Computed properties of Ta5NbRu6 (C2/m)

The starting structure is that of TaRu (Pm-3m), with 1/6 of the Ta replaced by Nb in one ordered arrangement.

How was it computed?
We optimised the atoms and lattice with plane-wave r2SCAN in VASP, keeping the symmetry. For comparison we relaxed it with PBEsol (VASP) and the machine-learned potential PET-OMAD-S.

Computing times, on virtual CPUs of a shared Intel Xeon server
Method | k-points | One run
r2SCAN (VASP) | 8×8×8 | 4 min on 16 CPUs
PBEsol (VASP) | 8×8×8 | 2.9 min on 12 CPUs
rSCAN (VASP) | 8×8×8 | 5.1 min on 16 CPUs
PET-OMAD-S | n/a | under 1 s on 1 CPU
One run is the wall time to compute the 12-atom cell from scratch, at fixed geometry with those k-points, plus any analysis of its bands, orbitals and charges, which differs between methods.

A machine-learned potential finds that this structure, once disturbed, distorts and gains at least 39 meV per atom. The density of states is a broadened average over interpolated bands, and can be 20% or more from the value at the Fermi level itself. The k-mesh alone can make changes of about 3% in the density of states, so its trend here is hardly resolved.

Where are the atoms?
{"space_group": "C2/m (No. 12)", "abc_angstrom": [12.945, 4.313, 8.064], "angles": [90, 122.35, 90], "sites": [["Nb", "2d", 0, 0.5, 0.5], ["Ru", "4i", 0.2453, 0, 0.2376], ["Ru", "4i", 0.0908, 0, 0.7723], ["Ru", "4i", 0.5792, 0, 0.2364], ["Ta", "4i", 0.1629, 0, 0.4999], ["Ta", "4i", 0.6667, 0, 0.0011], ["Ta", "2a", 0, 0, 0]]}

What does the calculation predict?
Property | Method and value
Formation energy (eV/atom) | r2SCAN gives −0.345, PBEsol gives −0.279, PET-OMAD-S gives −0.289
Volume per atom (Å³) | r2SCAN gives 15.85, PBEsol gives 15.53, PET-OMAD-S gives 15.49
Bulk modulus (GPa) | PET-OMAD-S gives 247
Density of states within 0.4 eV of E_F (states/eV per atom) | r2SCAN gives 0.77, PBEsol gives 0.85

It has no band gap in r2SCAN, and the states at the Fermi level are mainly Ru d and Ta d.

What is known of its stability?
At 0 K, PET-OMAD-S finds it unstable, with imaginary vibration in a supercell of 48 atoms (down to 95i cm⁻¹).